Crystal record: HgSbS3 (Cmc21)

This crystal was built from InAsS3 (Cmc21) by replacing As by Sb, then replacing In by Hg.

How was it computed?
The geometry is from rVV10 (our DFT code, 420 eV cutoff) under symmetry constraints. Values from the hybrid HSE06+D3(BJ) (our DFT code) follow a separate relaxation.

Computing times, on virtual CPUs of a shared AMD EPYC server
Method | k-points | One run
rVV10 (our DFT code) | 8×5×8 | 1.9 min on 1 CPU
r2SCAN+D3(BJ) (our DFT code) | 8×5×8 | 96 s on 1 CPU
HSE06+D3(BJ) (our DFT code) | 8×5×8 | 72 s on 12 CPUs
One run is the wall time to compute the 10-atom cell from scratch, at fixed geometry with those k-points, plus any analysis of its bands, orbitals and charges, which differs between methods.

An atom moved by 1.0 Å as the cell relaxed, so its bonds may not be those that it was built with. The formation energy's elemental references include the S8 molecule. HSE06+D3(BJ) (our DFT code): In tests on layered crystals, this functional made a layer's own lattice about 1% too small, and put the layers about 3% too close. HSE06+D3(BJ) tends to make a metal's bands too wide and its moments too large, so a GGA is often nearer to measurement. The density of states is a broadened average over interpolated bands, and can be 20% or more from the value at the Fermi level itself. The geometry comes from the rVV10 functional, which tends to make lattice constants too large, by up to about 3%.

Where are the atoms?
The crystal is orthorhombic (Cmc21). Its primitive cell in POSCAR format:
HgSbS3
1.0
0 0 -3.8919
0 -6.9142 0
-9.1074 0 -1.9459
S Sb Hg
6 2 2
Direct
0.0818 0.8649 0.8365
0.9182 0.3649 0.1635
0.2552 0.1534 0.4896
0.7448 0.6534 0.5104
0.4275 0.7759 0.145
0.5725 0.2759 0.855
0.3303 0.5099 0.3394
0.6697 0.0099 0.6606
0.0976 0.509 0.8048
0.9024 0.009 0.1952

What is known of its stability?
At 0 K, rVV10 finds it unstable, with imaginary vibration at the zone centre (down to 43i cm⁻¹).

What does the calculation predict?
Property | Method and value
Formation energy (eV/atom) | rVV10 gives −0.174, HSE06+D3(BJ) gives −0.220
Volume per atom (Å³) | rVV10 gives 24.51, HSE06+D3(BJ) gives 22.37
Density of states at E_F (states/eV per atom) | rVV10 gives 0.47, HSE06+D3(BJ) gives 0.22
Highest phonon at Γ (cm⁻¹) | rVV10 gives 292

It has no band gap in rVV10, and the states at the Fermi level are mainly S p. It has none in HSE06+D3(BJ) either. Local-orbital LDA in the program SIESTA has no result, as it relaxes the crystal to another structure.